Crystal record: Ta4NbGe3 (I4/mcm)

The starting structure is a calculated one, made by putting other elements into a structure from the Materials Project or the Crystallography Open Database and relaxing it with the learned potential PET-OMat.

Our DFT code relaxed the cell in r2SCAN, with our DFT code's soft PAW datasets, plane waves to 500 eV, Gaussian smearing of 0.1 eV. That geometry also served for the hybrid HSE06 (our DFT code). A copy was also relaxed with PBEsol (our DFT code) and the machine-learned potential SevenNet-l3i5.

Computing times, on virtual CPUs of a shared Intel Xeon server
Method | k-points | One run
r2SCAN (our DFT code) | 5×5×8 | 2.2 min on 4 CPUs
r2SCAN (GPAW) | 5×5×8 | not given
PBEsol (our DFT code) | 5×5×8 | 2.5 min on 2 CPUs
HSE06 (our DFT code) | 5×5×8 | 1.7 min on 16 CPUs
HISS (our DFT code) | 5×5×8 | 2.5 min on 16 CPUs
SevenNet-l3i5 | n/a | 1.1 s on 1 CPU
One run is the wall time to compute the 16-atom cell from scratch, at fixed geometry with those k-points, plus any analysis of its bands, orbitals and charges, which differs between methods.

HSE06 tends to make a metal's bands too wide and its moments too large, so a GGA is often nearer to measurement. The density of states is a broadened average over interpolated bands, and can be 20% or more from the value at the Fermi level itself.

Property | Method and value
Formation energy (eV/atom) | r2SCAN gives −0.414, PBEsol gives −0.438, SevenNet-l3i5 gives −0.370
Volume per atom (Å³) | r2SCAN gives 16.48, PBEsol gives 16.22, SevenNet-l3i5 gives 16.88
Bulk modulus (GPa) | PBEsol gives 208, SevenNet-l3i5 gives 193
Density of states within 0.4 eV of E_F (states/eV per atom) | r2SCAN gives 0.48, HSE06 gives 0.40, PBEsol gives 0.51
Shear modulus (GPa) | PBEsol gives 108, SevenNet-l3i5 gives 63
Debye temperature from elasticity (K) | PBEsol gives 374, SevenNet-l3i5 gives 290

It has no band gap in r2SCAN, and the states at the Fermi level are mainly Ta d. It has none in HSE06 or HISS either.

At 0 K, PBEsol finds no imaginary vibration at the zone centre.

data_Ta4NbGe3
_symmetry_space_group_name_H-M 'I4/mcm'
_symmetry_Int_Tables_number 140
_cell_length_a 10.132
_cell_length_b 10.132
_cell_length_c 5.136
_cell_angle_alpha 90
_cell_angle_beta 90
_cell_angle_gamma 90
loop_
_atom_site_label
_atom_site_fract_x
_atom_site_fract_y
_atom_site_fract_z
Ge1 0 0 0.25
Ge2 0.3333 0.1667 0
Nb1 0 0.5 0.25
Ta1 0.0749 0.2226 0